Relaxed structures: MnBi2Se2Te2

Biaxial strain was applied to MnBi2Se2Te2 in the (0001) plane. Positive strain is tensile. Indices refer to the conventional cell of the ordered crystal (R3m). The atoms and the rest of the lattice relaxed, so that the only stress is the imposed one.

MnBi2Se2Te2 (R3m), spin-polarized, relaxed in rev-vdW-DF2 (VASP):
{"group": "R3m", "cell": {"a": 4.195, "c": 39.579}, "sites": [["Bi", "3a", 0, 0, 0.4209], ["Bi", "3a", 0, 0, 0.5747], ["Mn", "3a", 0, 0, 0.0038], ["Se", "3a", 0, 0, 0.7026], ["Se", "3a", 0, 0, 0.8685], ["Te", "3a", 0, 0, 0.1334], ["Te", "3a", 0, 0, 0.2961]]}

MnBi2Se2Te2 (R3m), -2% biaxial strain in the (0001) plane, spin-polarized, relaxed in rev-vdW-DF2 (VASP):
{"group": "R3m", "cell": {"a": 4.111, "c": 40.414}, "sites": [["Bi", "3a", 0, 0, 0.4208], ["Bi", "3a", 0, 0, 0.575], ["Mn", "3a", 0, 0, 0.0037], ["Se", "3a", 0, 0, 0.7026], ["Se", "3a", 0, 0, 0.8684], ["Te", "3a", 0, 0, 0.1333], ["Te", "3a", 0, 0, 0.2962]]}

MnBi2Se2Te2 (R3m), -1% biaxial strain in the (0001) plane, spin-polarized, relaxed in rev-vdW-DF2 (VASP):
{"group": "R3m", "cell": {"a": 4.153, "c": 40.0}, "sites": [["Bi", "3a", 0, 0, 0.4251], ["Bi", "3a", 0, 0, 0.5792], ["Mn", "3a", 0, 0, 0.9962], ["Se", "3a", 0, 0, 0.1315], ["Se", "3a", 0, 0, 0.2974], ["Te", "3a", 0, 0, 0.7039], ["Te", "3a", 0, 0, 0.8666]]}

MnBi2Se2Te2 (R3m), +1% biaxial strain in the (0001) plane, spin-polarized, relaxed in rev-vdW-DF2 (VASP):
{"group": "R3m", "cell": {"a": 4.237, "c": 39.151}, "sites": [["Bi", "3a", 0, 0, 0.421], ["Bi", "3a", 0, 0, 0.5746], ["Mn", "3a", 0, 0, 0.0039], ["Se", "3a", 0, 0, 0.7026], ["Se", "3a", 0, 0, 0.8685], ["Te", "3a", 0, 0, 0.1335], ["Te", "3a", 0, 0, 0.2961]]}

MnBi2Se2Te2 (R3m), +2% biaxial strain in the (0001) plane, spin-polarized, relaxed in rev-vdW-DF2 (VASP):
{"group": "R3m", "cell": {"a": 4.279, "c": 38.704}, "sites": [["Bi", "3a", 0, 0, 0.4211], ["Bi", "3a", 0, 0, 0.5743], ["Mn", "3a", 0, 0, 0.0039], ["Se", "3a", 0, 0, 0.7026], ["Se", "3a", 0, 0, 0.8685], ["Te", "3a", 0, 0, 0.1336], ["Te", "3a", 0, 0, 0.296]]}

MnBi2Se2Te2 (R3m), +2% biaxial strain in the (0001) plane, other dimensions held, spin-polarized, relaxed in rev-vdW-DF2 (VASP):
{"group": "R3m", "cell": {"a": 4.279, "c": 39.58}, "sites": [["Bi", "3a", 0, 0, 0.4201], ["Bi", "3a", 0, 0, 0.5754], ["Mn", "3a", 0, 0, 0.0037], ["Se", "3a", 0, 0, 0.7023], ["Se", "3a", 0, 0, 0.8703], ["Te", "3a", 0, 0, 0.1318], ["Te", "3a", 0, 0, 0.2965]]}
